Relaxed structures: ZrTaC

The outermost plane of C on both faces of a (110) film of ZrTaC was replaced by B, Si or Ge. The film has 18 atoms in its cell. They relaxed, at the in-plane lattice that an earlier step gave it.

A (110) film of ZrTaC, about 9 Å thick (on the ordered crystal's own axes), relaxed in PBEsol:
18
Lattice="5.5587 -0.0018 0 -2.6328 5.3477 0 0 0 21.3499" pbc="T T F"
Zr -1.697 4.106 6.583
C 0.179 3.069 6.931
Ta 1.773 1.816 7.367
Ta 0.963 4.585 8.116
C 2.775 3.413 8.376
Zr -0.919 2.132 8.729
Zr -1.768 5.108 9.541
C 0.121 3.872 9.915
Ta 1.927 2.687 10.219
Ta 3.631 0.133 11.131
C 2.804 4.296 11.434
Zr -0.866 3.062 11.809
Zr 0.918 0.691 12.621
C 0.15 4.755 12.974
Ta 1.963 3.583 13.234
Ta 3.785 1.005 13.983
C 2.746 5.099 14.419
Zr -0.937 4.064 14.767

A (110) film of ZrTaC, about 9 Å thick (on the ordered crystal's own axes), with B for the outermost C, relaxed in PBEsol:
18
Lattice="5.5587 -0.0018 0 -2.6328 5.3477 0 0 0 21.1851" pbc="T T F"
Zr -1.855 4.219 6.514
B 0.204 3.066 6.691
Ta 1.868 1.776 7.315
Ta 0.977 4.596 8.03
C 2.786 3.421 8.324
Zr -0.883 2.128 8.617
Zr -1.759 5.103 9.479
C 0.12 3.867 9.822
Ta 1.918 2.688 10.136
Ta 3.64 0.132 11.049
C 2.805 4.301 11.363
Zr -0.875 3.067 11.706
Zr 0.882 0.694 12.568
C 0.139 4.748 12.861
Ta 1.948 3.572 13.155
Ta 3.69 1.045 13.87
B 2.721 5.103 14.494
Zr -0.778 3.951 14.671

A (110) film of ZrTaC, about 9 Å thick (on the ordered crystal's own axes), with Si for the outermost C, relaxed in PBEsol:
18
Lattice="5.5587 -0.0018 0 -2.6328 5.3477 0 0 0 21.1851" pbc="T T F"
Si 0.227 3.193 6.144
Zr -2.138 4.432 6.468
Ta 1.961 1.743 7.317
Ta 0.976 4.696 8.101
C 2.764 3.449 8.318
Zr -0.865 2.169 8.558
Zr -1.764 5.124 9.494
C 0.115 3.864 9.829
Ta 1.915 2.683 10.133
Ta 3.643 0.138 11.052
C 2.81 4.304 11.356
Zr -0.869 3.046 11.691
Zr 0.864 0.653 12.628
C 0.161 4.719 12.867
Ta 1.949 3.472 13.084
Ta 3.597 1.077 13.868
Zr -0.496 3.738 14.717
Si 2.698 4.975 15.042

A (110) film of ZrTaC, about 9 Å thick (on the ordered crystal's own axes), with Ge for the outermost C, relaxed in PBEsol:
18
Lattice="5.5587 -0.0018 0 -2.6328 5.3477 0 0 0 21.1851" pbc="T T F"
Ge 0.217 3.14 6.07
Zr -2.131 4.453 6.473
Ta 1.978 1.724 7.33
Ta 0.976 4.681 8.099
C 2.769 3.44 8.315
Zr -0.864 2.152 8.578
Zr -1.762 5.115 9.491
C 0.118 3.859 9.829
Ta 1.916 2.68 10.142
Ta 3.641 0.14 11.043
C 2.807 4.309 11.356
Zr -0.872 3.055 11.694
Zr 0.863 0.67 12.607
C 0.156 4.728 12.87
Ta 1.949 3.487 13.086
Ta 3.58 1.097 13.855
Zr -0.503 3.717 14.712
Ge 2.708 5.028 15.115
